Relaxed structures: Ga2SeS

In a sheet of Ga2SeS, a fraction x of the Se atoms was replaced by Te. Every composition used one cell of 16 atoms with 4 of these sites, and the atoms and the in-plane lattice relaxed.

A sheet of Ga2SeS, relaxed in r2SCAN (VASP):
16
Lattice="3.6884 -6.3816 0 3.6884 6.3816 0 0 0 17.8528" pbc="T T F"
Se 3.688 -5.281 6.516
Se 3.688 1.1 6.516
S 1.844 -2.093 6.681
S 5.533 -2.093 6.681
Ga 3.688 -1.052 7.708
Ga 1.844 2.186 7.709
Ga 5.533 2.186 7.709
Ga 3.688 5.33 7.708
Ga 3.688 -1.051 10.144
Ga 1.844 2.186 10.145
Ga 5.533 2.186 10.145
Ga 3.688 5.331 10.144
S 3.688 -3.154 11.172
S 3.688 3.228 11.172
Se 1.844 0.034 11.337
Se 5.533 0.034 11.337

A sheet of Ga2SeS, relaxed in WC (SIESTA):
16
Lattice="3.692 -6.3866 0 3.692 6.3866 0 0 0 17.8528" pbc="T T F"
Se 3.692 -5.283 6.491
Se 3.692 1.103 6.491
S 1.846 -2.092 6.628
S 5.538 -2.092 6.628
Ga 3.692 -1.06 7.704
Ga 1.846 2.201 7.712
Ga 5.538 2.201 7.712
Ga 3.692 5.327 7.704
Ga 3.692 -1.066 10.141
Ga 1.846 2.195 10.149
Ga 5.538 2.195 10.149
Ga 3.692 5.321 10.141
S 3.692 -3.159 11.225
S 3.692 3.228 11.225
Se 1.846 0.032 11.361
Se 5.538 0.032 11.361

A sheet of Ga8TeSe3S4, relaxed in r2SCAN (VASP):
16
Lattice="3.7296 -6.4428 0 3.7296 6.4428 0 0 0 17.9145" pbc="T T F"
Te 3.73 1.114 6.291
Se 3.73 -5.326 6.609
S 1.864 -2.11 6.756
S 5.595 -2.11 6.756
Ga 3.73 -1.075 7.746
Ga 1.86 2.222 7.753
Ga 5.599 2.222 7.753
Ga 3.73 5.38 7.771
Ga 3.73 -1.058 10.182
Ga 1.874 2.202 10.187
Ga 5.585 2.202 10.187
Ga 3.73 5.373 10.203
S 3.73 -3.188 11.181
S 3.73 3.252 11.212
Se 1.867 0.031 11.365
Se 5.592 0.031 11.365

A sheet of Ga8TeSe3S4, relaxed in PBEsol (GPAW):
16
Lattice="3.7188 -6.4245 0 3.7188 6.4245 0 0 0 17.9145" pbc="T T F"
Te 3.719 1.113 6.277
Se 3.719 -5.31 6.579
S 1.858 -2.102 6.72
S 5.58 -2.102 6.72
Ga 3.719 -1.065 7.743
Ga 1.856 2.212 7.752
Ga 5.581 2.212 7.752
Ga 3.719 5.368 7.765
Ga 3.719 -1.054 10.182
Ga 1.869 2.193 10.19
Ga 5.568 2.193 10.19
Ga 3.719 5.36 10.201
S 3.719 -3.181 11.214
S 3.719 3.242 11.245
Se 1.862 0.03 11.392
Se 5.576 0.03 11.392

A sheet of Ga8TeSe3S4, relaxed in WC (SIESTA):
16
Lattice="3.7339 -6.4495 0 3.7339 6.4495 0 0 0 17.9145" pbc="T T F"
Te 3.734 1.117 6.283
Se 3.734 -5.331 6.582
S 1.866 -2.11 6.697
S 5.602 -2.11 6.697
Ga 3.734 -1.085 7.741
Ga 1.862 2.238 7.755
Ga 5.606 2.238 7.755
Ga 3.734 5.376 7.763
Ga 3.734 -1.075 10.179
Ga 1.875 2.215 10.192
Ga 5.593 2.215 10.192
Ga 3.734 5.366 10.198
S 3.734 -3.193 11.242
S 3.734 3.255 11.266
Se 1.87 0.03 11.387
Se 5.598 0.03 11.387

A sheet of Ga4TeSeS2, relaxed in r2SCAN (VASP):
16
Lattice="3.7693 -6.5041 0 3.7718 6.5056 0 0 0 17.9515" pbc="T T F"
Te 3.766 1.128 6.32
Se 3.774 -5.374 6.629
S 1.884 -2.125 6.762
S 5.658 -2.126 6.789
Ga 3.762 -1.088 7.75
Ga 5.666 2.254 7.74
Ga 1.876 2.247 7.767
Ga 3.781 5.436 7.781
Ga 3.78 -1.089 10.184
Ga 1.894 2.245 10.202
Ga 5.647 2.227 10.17
Ga 3.761 5.409 10.212
S 3.768 -3.221 11.162
S 3.772 3.282 11.19
Se 5.651 0.028 11.323
Te 1.89 0.03 11.631

A sheet of Ga4TeSeS2, relaxed in PBEsol (GPAW):
16
Lattice="3.7567 -6.4838 0 3.7582 6.4847 0 0 0 17.9515" pbc="T T F"
Te 3.755 1.126 6.315
Se 3.76 -5.357 6.598
S 1.878 -2.117 6.727
S 5.637 -2.119 6.745
Ga 3.752 -1.081 7.749
Ga 5.648 2.245 7.748
Ga 1.869 2.239 7.764
Ga 3.764 5.419 7.769
Ga 3.768 -1.085 10.187
Ga 1.885 2.235 10.202
Ga 5.631 2.219 10.183
Ga 3.747 5.394 10.204
S 3.756 -3.212 11.207
S 3.759 3.271 11.224
Se 5.633 0.027 11.353
Te 1.881 0.028 11.637

A sheet of Ga4TeSeS2, relaxed in WC (SIESTA):
16
Lattice="3.7741 -6.5136 0 3.7749 6.514 0 0 0 17.9515" pbc="T T F"
Te 3.772 1.131 6.321
Se 3.777 -5.382 6.603
S 1.888 -2.128 6.704
S 5.662 -2.129 6.718
Ga 3.77 -1.103 7.747
Ga 1.874 2.267 7.767
Ga 5.675 2.271 7.751
Ga 3.781 5.428 7.766
Ga 3.787 -1.109 10.185
Ga 5.656 2.244 10.186
Ga 1.892 2.261 10.204
Ga 3.762 5.401 10.2
S 3.774 -3.227 11.233
S 3.774 3.286 11.247
Se 5.659 0.027 11.348
Te 1.89 0.027 11.631

A sheet of Ga8Te3SeS4, relaxed in r2SCAN (VASP):
16
Lattice="3.8218 -6.5635 0 3.8218 6.5635 0 0 0 17.9885" pbc="T T F"
Te 3.819 -5.413 6.412
Te 3.825 1.15 6.412
S 1.911 -2.138 6.824
S 5.733 -2.137 6.821
Ga 3.824 -1.104 7.798
Ga 1.911 2.304 7.782
Ga 5.733 2.304 7.797
Ga 3.82 5.46 7.798
Ga 3.802 -1.12 10.23
Ga 1.911 2.24 10.21
Ga 5.733 2.27 10.23
Ga 3.841 5.443 10.23
S 3.822 -3.262 11.201
S 3.822 3.301 11.201
Se 1.911 0.016 11.339
Te 5.733 0.02 11.621

A sheet of Ga8Te3SeS4, relaxed in PBEsol (GPAW):
16
Lattice="3.805 -6.5408 0 3.805 6.5408 0 0 0 17.9885" pbc="T T F"
Te 3.802 -5.394 6.404
Te 3.808 1.147 6.404
S 1.902 -2.131 6.778
S 5.707 -2.131 6.776
Ga 3.807 -1.103 7.787
Ga 1.902 2.293 7.789
Ga 5.707 2.294 7.802
Ga 3.803 5.438 7.787
Ga 3.787 -1.115 10.224
Ga 1.902 2.238 10.222
Ga 5.707 2.263 10.238
Ga 3.823 5.425 10.224
S 3.805 -3.249 11.243
S 3.804 3.292 11.243
Se 1.902 0.017 11.361
Te 5.707 0.019 11.626

A sheet of Ga8Te3SeS4, relaxed in WC (SIESTA):
16
Lattice="3.8241 -6.5739 0 3.8241 6.5739 0 0 0 17.9885" pbc="T T F"
Te 3.821 -5.421 6.41
Te 3.827 1.153 6.41
S 1.912 -2.142 6.75
S 5.736 -2.141 6.756
Ga 3.823 -1.124 7.786
Ga 1.912 2.323 7.792
Ga 5.736 2.326 7.803
Ga 3.825 5.45 7.786
Ga 3.802 -1.139 10.221
Ga 1.912 2.261 10.224
Ga 5.736 2.291 10.238
Ga 3.846 5.435 10.221
S 3.824 -3.266 11.268
S 3.824 3.308 11.268
Se 1.912 0.016 11.358
Te 5.736 0.019 11.618

A sheet of Ga2TeS, relaxed in r2SCAN (VASP):
16
Lattice="3.8711 -6.6258 0 3.8711 6.6258 0 0 0 18.0255" pbc="T T F"
Te 3.871 -5.455 6.453
Te 3.871 1.171 6.453
S 1.936 -2.148 6.829
S 5.807 -2.148 6.829
Ga 3.871 -1.119 7.8
Ga 1.936 2.348 7.796
Ga 5.807 2.348 7.796
Ga 3.871 5.506 7.8
Ga 3.871 -1.171 10.229
Ga 1.936 2.297 10.225
Ga 5.807 2.297 10.225
Ga 3.871 5.455 10.229
S 3.871 -3.3 11.197
S 3.871 3.326 11.197
Te 1.936 0.007 11.572
Te 5.807 0.007 11.572

A sheet of Ga2TeS, relaxed in PBEsol (GPAW):
16
Lattice="3.85 -6.6013 0 3.85 6.6013 0 0 0 18.0255" pbc="T T F"
Te 3.85 -5.435 6.448
Te 3.85 1.166 6.448
S 1.925 -2.143 6.781
S 5.775 -2.143 6.781
Ga 3.85 -1.122 7.786
Ga 1.925 2.338 7.805
Ga 5.775 2.338 7.805
Ga 3.85 5.48 7.786
Ga 3.85 -1.165 10.22
Ga 1.925 2.295 10.239
Ga 5.775 2.295 10.239
Ga 3.85 5.437 10.22
S 3.85 -3.285 11.245
S 3.85 3.317 11.245
Te 1.925 0.008 11.577
Te 5.775 0.008 11.577

A sheet of Ga2TeS, relaxed in WC (SIESTA):
16
Lattice="3.8737 -6.6366 0 3.8737 6.6366 0 0 0 18.0255" pbc="T T F"
Te 3.874 -5.463 6.455
Te 3.874 1.173 6.455
S 1.937 -2.154 6.755
S 5.811 -2.154 6.755
Ga 3.874 -1.142 7.785
Ga 1.937 2.372 7.807
Ga 5.811 2.372 7.807
Ga 3.874 5.494 7.785
Ga 3.874 -1.192 10.219
Ga 1.937 2.322 10.241
Ga 5.811 2.322 10.241
Ga 3.874 5.444 10.219
S 3.874 -3.303 11.27
S 3.874 3.333 11.27
Te 1.937 0.006 11.57
Te 5.811 0.006 11.57
